Relaxed structures: Zn8S7Se

In Zn8S7Se, every Zn atom was replaced by Mg, Cd or Hg. Each began in the structure of Zn8S7Se, and the atoms and the lattice relaxed within its symmetry.

Zn8S7Se (P3m1), relaxed in PBEsol (VASP):
{"group": "P3m1", "cell": {"a": 3.811, "c": 24.966}, "sites": [["S", "1a", 0, 0, 0.3464], ["S", "1a", 0, 0, 0.5937], ["S", "1a", 0, 0, 0.841], ["S", "1b", "1/3", "2/3", 0.2229], ["S", "1b", "1/3", "2/3", 0.7176], ["S", "1c", "2/3", "1/3", 0.4703], ["S", "1c", "2/3", "1/3", 0.9648], ["Se", "1a", 0, 0, 0.0927], ["Zn", "1a", 0, 0, 0.2534], ["Zn", "1a", 0, 0, 0.5008], ["Zn", "1a", 0, 0, 0.748], ["Zn", "1a", 0, 0, 0.9951], ["Zn", "1b", "1/3", "2/3", 0.1302], ["Zn", "1b", "1/3", "2/3", 0.6244], ["Zn", "1c", "2/3", "1/3", 0.377], ["Zn", "1c", "2/3", "1/3", 0.8716]]}

Mg8S7Se (P3m1), relaxed in PBEsol (VASP):
{"group": "P3m1", "cell": {"a": 4.032, "c": 26.077}, "sites": [["Mg", "1a", 0, 0, 0.2531], ["Mg", "1a", 0, 0, 0.5001], ["Mg", "1a", 0, 0, 0.7472], ["Mg", "1a", 0, 0, 0.9942], ["Mg", "1b", "1/3", "2/3", 0.1299], ["Mg", "1b", "1/3", "2/3", 0.6242], ["Mg", "1c", "2/3", "1/3", 0.3771], ["Mg", "1c", "2/3", "1/3", 0.8713], ["S", "1a", 0, 0, 0.3471], ["S", "1a", 0, 0, 0.5942], ["S", "1a", 0, 0, 0.8413], ["S", "1b", "1/3", "2/3", 0.2237], ["S", "1b", "1/3", "2/3", 0.7179], ["S", "1c", "2/3", "1/3", 0.4708], ["S", "1c", "2/3", "1/3", 0.965], ["Se", "1a", 0, 0, 0.0929]]}

Cd8S7Se (P3m1), relaxed in PBEsol (VASP):
{"group": "P3m1", "cell": {"a": 4.149, "c": 27.072}, "sites": [["Cd", "1a", 0, 0, 0.2531], ["Cd", "1a", 0, 0, 0.5005], ["Cd", "1a", 0, 0, 0.7479], ["Cd", "1a", 0, 0, 0.9953], ["Cd", "1b", "1/3", "2/3", 0.1299], ["Cd", "1b", "1/3", "2/3", 0.6243], ["Cd", "1c", "2/3", "1/3", 0.3769], ["Cd", "1c", "2/3", "1/3", 0.8716], ["S", "1a", 0, 0, 0.3466], ["S", "1a", 0, 0, 0.5939], ["S", "1a", 0, 0, 0.8413], ["S", "1b", "1/3", "2/3", 0.223], ["S", "1b", "1/3", "2/3", 0.7177], ["S", "1c", "2/3", "1/3", 0.4703], ["S", "1c", "2/3", "1/3", 0.9651], ["Se", "1a", 0, 0, 0.0926]]}
